Computed properties of SrCaAs4 (C2/m)

This crystal was built from SrCaN4 (C2) by replacing N by As.

Our DFT code relaxed the cell in r2SCAN, with our DFT code's soft PAW datasets, plane waves to 500 eV, Gaussian smearing of 0.1 eV. A copy was also relaxed with the hybrid HSE06 (our DFT code) and PBEsol (our DFT code).

Computing times, on virtual CPUs of a shared AMD EPYC server
Method | k-points | One run
r2SCAN (our DFT code) | 10×10×5 | 1.7 min on 1 CPU
r2SCAN (VASP) | 10×10×5 | not given
PBEsol (our DFT code) | 10×10×5 | 61 s on 1 CPU
r2SCAN (our DFT code, second run) | 10×10×5 | 61 s on 1 CPU
HSE06 (our DFT code) | 8×8×4 | 67 s on 6 CPUs
HISS+SOC (our DFT code) | 8×8×4 | 3.4 min on 16 CPUs
One run is the wall time to compute the 6-atom cell from scratch, at fixed geometry with those k-points, plus any analysis of its bands, orbitals and charges, which differs between methods.

An atom moved by 1.1 Å as the cell relaxed, so its bonds may not be those that it was built with. The cell's proportions changed by 48% as it relaxed. A machine-learned potential finds that this structure, once disturbed, distorts and gains at least 45 meV per atom. HSE06 tends to make a metal's bands too wide and its moments too large, so a GGA is often nearer to measurement. The density of states is a broadened average over interpolated bands, and can be 20% or more from the value at the Fermi level itself.

data_SrCaAs4
_symmetry_space_group_name_H-M 'C2/m'
_symmetry_Int_Tables_number 12
_cell_length_a 8.87
_cell_length_b 3.793
_cell_length_c 9.076
_cell_angle_alpha 90
_cell_angle_beta 102.68
_cell_angle_gamma 90
loop_
_atom_site_label
_atom_site_fract_x
_atom_site_fract_y
_atom_site_fract_z
As1 0.3477 0 0.23
As2 0.6665 0 0.2883
Ca1 0 0 0.5
Sr1 0 0 0

At 0 K, PBEsol finds no imaginary vibration at the zone centre, though the machine-learned potential PET-MAD-S 1.6 finds it unstable, with imaginary vibration in a supercell of 48 atoms (down to 51i cm⁻¹).

Property | Method and value
Formation energy (eV/atom) | r2SCAN gives −0.731, HSE06 gives −0.667, PBEsol gives −0.645
Volume per atom (Å³) | r2SCAN gives 24.82, HSE06 gives 24.77, PBEsol gives 23.85
Bulk modulus (GPa) | HSE06 gives 49, PBEsol gives 51
Density of states at E_F (states/eV per atom) | r2SCAN gives 0.36, HSE06 gives 0.26, PBEsol gives 0.38

It has no band gap in r2SCAN, and the states at the Fermi level are mainly As p. It has none in HSE06 or HISS+SOC either.